Relaxed structures: PtPdSe4

Biaxial strain was applied to PtPdSe4 in the (100) plane. Positive strain is tensile. Indices refer to the conventional cell of the ordered crystal (C2/m). On the hexagonal axes of the simpler crystal in which Pd and Pt aren't told apart, (100) is of the type {0001}. The atoms and the rest of the lattice relaxed, so that the only stress is the imposed one.

PtPdSe4 (C2/m), relaxed in r2SCAN+D3(BJ)-ATM:
{"group": "C2/m", "cell": {"a": 12.006, "b": 3.746, "c": 6.487, "beta": 122.61}, "sites": [["Pd", "2a", 0, 0, 0], ["Pt", "2d", 0, 0.5, 0.5], ["Se", "4i", 0.1267, 0, 0.7918], ["Se", "4i", 0.1291, 0.5, 0.2971]]}

PtPdSe4 (C2/m), relaxed in HSE06+D3(BJ):
{"group": "C2/m", "cell": {"a": 11.404, "b": 3.719, "c": 6.434, "beta": 124.26}, "sites": [["Pd", "2a", 0, 0, 0], ["Pt", "2d", 0, 0.5, 0.5], ["Se", "4i", 0.1328, 0, 0.4665], ["Se", "4i", 0.1359, 0.5, 0.9677]]}

PtPdSe4 (C2/m), -1.5% biaxial strain in the (100) plane, relaxed in r2SCAN+D3(BJ):
{"group": "C2/m", "cell": {"a": 12.072, "b": 3.688, "c": 6.387, "beta": 121.8}, "sites": [["Pd", "2a", 0, 0, 0], ["Pt", "2d", 0, 0.5, 0.5], ["Se", "4i", 0.1276, 0, 0.793], ["Se", "4i", 0.1301, 0.5, 0.2975]]}

PtPdSe4 (C2/m), -1.5% biaxial strain in the (100) plane, relaxed in rVV10:
{"group": "C2/m", "cell": {"a": 12.195, "b": 3.773, "c": 6.539, "beta": 122.31}, "sites": [["Pd", "2a", 0, 0, 0], ["Pt", "2d", 0, 0.5, 0.5], ["Se", "4i", 0.1296, 0, 0.7949], ["Se", "4i", 0.1325, 0.5, 0.3002]]}

PtPdSe4 (C2/m), -1.5% biaxial strain in the (100) plane, relaxed in r2SCAN+D3(BJ)-ATM:
{"group": "C2/m", "cell": {"a": 12.205, "b": 3.69, "c": 6.39, "beta": 121.43}, "sites": [["Pd", "2a", 0, 0, 0], ["Pt", "2d", 0, 0.5, 0.5], ["Se", "4i", 0.126, 0, 0.7913], ["Se", "4i", 0.1282, 0.5, 0.2956]]}

PtPdSe4 (C2/m), -1.5% biaxial strain in the (100) plane, relaxed in HSE06+D3(BJ):
{"group": "C2/m", "cell": {"a": 11.514, "b": 3.663, "c": 6.337, "beta": 123.33}, "sites": [["Pd", "2a", 0, 0, 0], ["Pt", "2d", 0, 0.5, 0.5], ["Se", "4i", 0.1334, 0, 0.4668], ["Se", "4i", 0.1365, 0.5, 0.969]]}

PtPdSe4 (C2/m), -0.75% biaxial strain in the (100) plane, relaxed in r2SCAN+D3(BJ):
{"group": "C2/m", "cell": {"a": 11.982, "b": 3.716, "c": 6.435, "beta": 122.38}, "sites": [["Pd", "2a", 0, 0, 0], ["Pt", "2d", 0, 0.5, 0.5], ["Se", "4i", 0.1278, 0, 0.7932], ["Se", "4i", 0.1304, 0.5, 0.2982]]}

PtPdSe4 (C2/m), -0.75% biaxial strain in the (100) plane, relaxed in rVV10:
{"group": "C2/m", "cell": {"a": 12.132, "b": 3.802, "c": 6.589, "beta": 122.81}, "sites": [["Pd", "2a", 0, 0, 0], ["Pt", "2d", 0, 0.5, 0.5], ["Se", "4i", 0.1295, 0, 0.7947], ["Se", "4i", 0.1324, 0.5, 0.3004]]}

PtPdSe4 (C2/m), -0.75% biaxial strain in the (100) plane, relaxed in r2SCAN+D3(BJ)-ATM:
{"group": "C2/m", "cell": {"a": 12.095, "b": 3.718, "c": 6.438, "beta": 122.05}, "sites": [["Pd", "2a", 0, 0, 0], ["Pt", "2d", 0, 0.5, 0.5], ["Se", "4i", 0.1264, 0, 0.7917], ["Se", "4i", 0.1288, 0.5, 0.2965]]}

PtPdSe4 (C2/m), -0.75% biaxial strain in the (100) plane, relaxed in HSE06+D3(BJ):
{"group": "C2/m", "cell": {"a": 11.459, "b": 3.691, "c": 6.385, "beta": 123.85}, "sites": [["Pd", "2a", 0, 0, 0], ["Pt", "2d", 0, 0.5, 0.5], ["Se", "4i", 0.1332, 0, 0.7993], ["Se", "4i", 0.1362, 0.5, 0.3036]]}

PtPdSe4 (C2/m), +0.75% biaxial strain in the (100) plane, relaxed in r2SCAN+D3(BJ):
{"group": "C2/m", "cell": {"a": 11.832, "b": 3.772, "c": 6.532, "beta": 123.47}, "sites": [["Pd", "2a", 0, 0, 0], ["Pt", "2d", 0, 0.5, 0.5], ["Se", "4i", 0.128, 0, 0.7932], ["Se", "4i", 0.1307, 0.5, 0.2991]]}

PtPdSe4 (C2/m), +0.75% biaxial strain in the (100) plane, relaxed in rVV10:
{"group": "C2/m", "cell": {"a": 12.018, "b": 3.86, "c": 6.688, "beta": 123.77}, "sites": [["Pd", "2a", 0, 0, 0], ["Pt", "2d", 0, 0.5, 0.5], ["Se", "4i", 0.1292, 0, 0.7942], ["Se", "4i", 0.1319, 0.5, 0.3005]]}

PtPdSe4 (C2/m), +0.75% biaxial strain in the (100) plane, relaxed in r2SCAN+D3(BJ)-ATM:
{"group": "C2/m", "cell": {"a": 11.922, "b": 3.774, "c": 6.536, "beta": 123.19}, "sites": [["Pd", "2a", 0, 0, 0], ["Pt", "2d", 0, 0.5, 0.5], ["Se", "4i", 0.1269, 0, 0.7919], ["Se", "4i", 0.1294, 0.5, 0.2977]]}

PtPdSe4 (C2/m), +0.75% biaxial strain in the (100) plane, relaxed in HSE06+D3(BJ):
{"group": "C2/m", "cell": {"a": 11.353, "b": 3.747, "c": 6.482, "beta": 124.72}, "sites": [["Pd", "2a", 0, 0, 0], ["Pt", "2d", 0, 0.5, 0.5], ["Se", "4i", 0.1326, 0, 0.4663], ["Se", "4i", 0.1356, 0.5, 0.9673]]}

PtPdSe4 (C2/m), +1.5% biaxial strain in the (100) plane, relaxed in r2SCAN+D3(BJ):
{"group": "C2/m", "cell": {"a": 11.769, "b": 3.8, "c": 6.581, "beta": 123.98}, "sites": [["Pd", "2a", 0, 0, 0], ["Pt", "2d", 0, 0.5, 0.5], ["Se", "4i", 0.128, 0, 0.793], ["Se", "4i", 0.1306, 0.5, 0.2993]]}

PtPdSe4 (C2/m), +1.5% biaxial strain in the (100) plane, relaxed in rVV10:
{"group": "C2/m", "cell": {"a": 11.966, "b": 3.888, "c": 6.738, "beta": 124.24}, "sites": [["Pd", "2a", 0, 0, 0], ["Pt", "2d", 0, 0.5, 0.5], ["Se", "4i", 0.129, 0, 0.7938], ["Se", "4i", 0.1317, 0.5, 0.3005]]}

PtPdSe4 (C2/m), +1.5% biaxial strain in the (100) plane, relaxed in r2SCAN+D3(BJ)-ATM:
{"group": "C2/m", "cell": {"a": 11.851, "b": 3.802, "c": 6.584, "beta": 123.72}, "sites": [["Pd", "2a", 0, 0, 0], ["Pt", "2d", 0, 0.5, 0.5], ["Se", "4i", 0.1269, 0, 0.7919], ["Se", "4i", 0.1295, 0.5, 0.2982]]}

PtPdSe4 (C2/m), +1.5% biaxial strain in the (100) plane, relaxed in HSE06+D3(BJ):
{"group": "C2/m", "cell": {"a": 11.306, "b": 3.775, "c": 6.53, "beta": 125.17}, "sites": [["Pd", "2a", 0, 0, 0], ["Pt", "2d", 0, 0.5, 0.5], ["Se", "4i", 0.1322, 0, 0.4661], ["Se", "4i", 0.1352, 0.5, 0.9667]]}

PtPdSe4 (C2/m), +1.5% biaxial strain in the (100) plane, other dimensions held, relaxed in r2SCAN+D3(BJ):
{"group": "C2/m", "cell": {"a": 11.956, "b": 3.8, "c": 6.581, "beta": 123.32}, "sites": [["Pd", "2a", 0, 0, 0], ["Pt", "2d", 0, 0.5, 0.5], ["Se", "4i", 0.1257, 0, 0.7905], ["Se", "4i", 0.128, 0.5, 0.2965]]}

PtPdSe4 (C2/m), +1.5% biaxial strain in the (100) plane, other dimensions held, relaxed in rVV10:
{"group": "C2/m", "cell": {"a": 12.129, "b": 3.888, "c": 6.738, "beta": 123.68}, "sites": [["Pd", "2a", 0, 0, 0], ["Pt", "2d", 0, 0.5, 0.5], ["Se", "4i", 0.1272, 0, 0.7918], ["Se", "4i", 0.1297, 0.5, 0.2984]]}

PtPdSe4 (C2/m), +1.5% biaxial strain in the (100) plane, other dimensions held, relaxed in r2SCAN+D3(BJ)-ATM:
{"group": "C2/m", "cell": {"a": 12.057, "b": 3.802, "c": 6.584, "beta": 123.02}, "sites": [["Pd", "2a", 0, 0, 0], ["Pt", "2d", 0, 0.5, 0.5], ["Se", "4i", 0.1244, 0, 0.7891], ["Se", "4i", 0.1266, 0.5, 0.295]]}

PtPdSe4 (C2/m), +1.5% biaxial strain in the (100) plane, other dimensions held, relaxed in HSE06+D3(BJ):
{"group": "C2/m", "cell": {"a": 11.458, "b": 3.775, "c": 6.53, "beta": 124.67}, "sites": [["Pd", "2a", 0, 0, 0], ["Pt", "2d", 0, 0.5, 0.5], ["Se", "4i", 0.1305, 0, 0.4645], ["Se", "4i", 0.1336, 0.5, 0.965]]}
